Relaxed structures: TlInSe2

The amount of Mg in TlInSe2 was varied, by putting it in place of one Tl atom in cells of 32 and 16 atoms. In each cell the atoms and the lattice relaxed.

Mg substituting for Tl in TlInSe2 (I4/mcm), 12.5% Mg, relaxed in PBEsol (VASP):
32
Lattice="0.0469 -8.0689 6.9258 -8.0689 0.0469 6.9258 -7.8842 0.2317 -6.7109" pbc="T T T"
Tl -7.739 0.048 -5.013
Se -10.217 -0.904 -2.966
In -7.77 -3.764 -1.603
In -4.027 -0.022 -1.605
In -12.193 0.177 -1.522
Se -6.41 -5.279 0.108
Se -9.229 -2.412 0.109
Se -13.402 -1.308 0.23
Se -5.255 -1.378 0.265
In -7.852 -3.908 1.79
Tl -3.936 -3.934 1.846
Tl -7.839 -0.052 1.804
Tl -11.926 -3.808 1.871
In -11.952 0.107 1.927
Se -14.482 -2.49 3.452
Se -6.437 -2.458 3.487
Se -5.332 -6.631 3.608
Se -9.387 -5.154 3.577
Se -10.581 -1.334 3.609
Tl -3.855 -4.121 5.214
In -7.921 -3.667 5.239
Mg -8.781 -7.032 5.321
Tl -11.973 -3.84 5.321
Se -6.841 -5.643 6.683
Se -2.462 -6.598 6.883
Se -9.436 -2.561 7.04
Se -10.659 -6.426 7.066
In -8.103 -4.23 8.596
In -3.699 -7.941 8.758
Se -5.368 -6.609 10.314
Se -9.447 -5.466 10.471
Tl -8.103 -7.895 12.14

Mg substituting for Tl in TlInSe2 (I4/mcm), 12.5% Mg, relaxed in LDA (CP2K):
32
Lattice="0.0238 -7.9786 6.8845 -7.9786 0.0238 6.8845 -7.7804 0.222 -6.6534" pbc="T T T"
Tl -7.645 0.041 -4.982
Se -10.098 -0.953 -2.945
In -7.679 -3.713 -1.571
In -3.994 -0.028 -1.597
In -12.054 0.138 -1.508
Se -6.329 -5.236 0.118
Se -9.145 -2.387 0.133
Se -5.222 -1.369 0.262
Se -13.251 -1.324 0.256
In -7.78 -3.898 1.798
Tl -3.902 -3.881 1.843
Tl -7.748 -0.062 1.814
Tl -11.804 -3.782 1.874
In -11.788 0.097 1.919
Se -14.316 -2.461 3.454
Se -6.359 -2.435 3.46
Se -5.296 -6.541 3.583
Se -9.293 -5.119 3.589
Se -10.45 -1.354 3.598
Tl -3.822 -4.083 5.185
In -7.821 -3.632 5.225
Mg -8.627 -7.035 5.301
Tl -11.832 -3.83 5.301
Se -6.73 -5.587 6.661
Se -2.447 -6.524 6.834
Se -10.543 -6.369 7.012
Se -9.351 -2.545 7.008
In -8.025 -4.205 8.554
In -3.676 -7.859 8.701
Se -5.337 -6.532 10.246
Se -9.36 -5.434 10.42
Tl -8.037 -7.823 12.069

Mg substituting for Tl in TlInSe2 (I4/mcm), 25% Mg, spin-polarized, relaxed in PBEsol (VASP):
{"group": "P4", "cell": {"a": 7.992, "c": 6.798}, "sites": [["In", "2c", 0, 0.5, 0.2815], ["In", "2c", 0, 0.5, 0.7845], ["Mg", "1b", 0.5, 0.5, 0.5324], ["Se", "4d", 0.156, 0.6947, 0.033], ["Se", "4d", 0.1958, 0.343, 0.5331], ["Tl", "1a", 0, 0, 0.2933], ["Tl", "1a", 0, 0, 0.7727], ["Tl", "1b", 0.5, 0.5, 0.0347]]}

Mg substituting for Tl in TlInSe2 (I4/mcm), 25% Mg, spin-polarized, relaxed in LDA (CP2K) (doubtful):
{"group": "P4", "cell": {"a": 7.905, "c": 6.746}, "sites": [["In", "2c", 0, 0.5, 0.2822], ["In", "2c", 0, 0.5, 0.7852], ["Mg", "1b", 0.5, 0.5, 0.5284], ["Se", "4d", 0.1587, 0.6957, 0.0338], ["Se", "4d", 0.1968, 0.3398, 0.5334], ["Tl", "1a", 0, 0, 0.295], ["Tl", "1a", 0, 0, 0.7748], ["Tl", "1b", 0.5, 0.5, 0.0275]]}
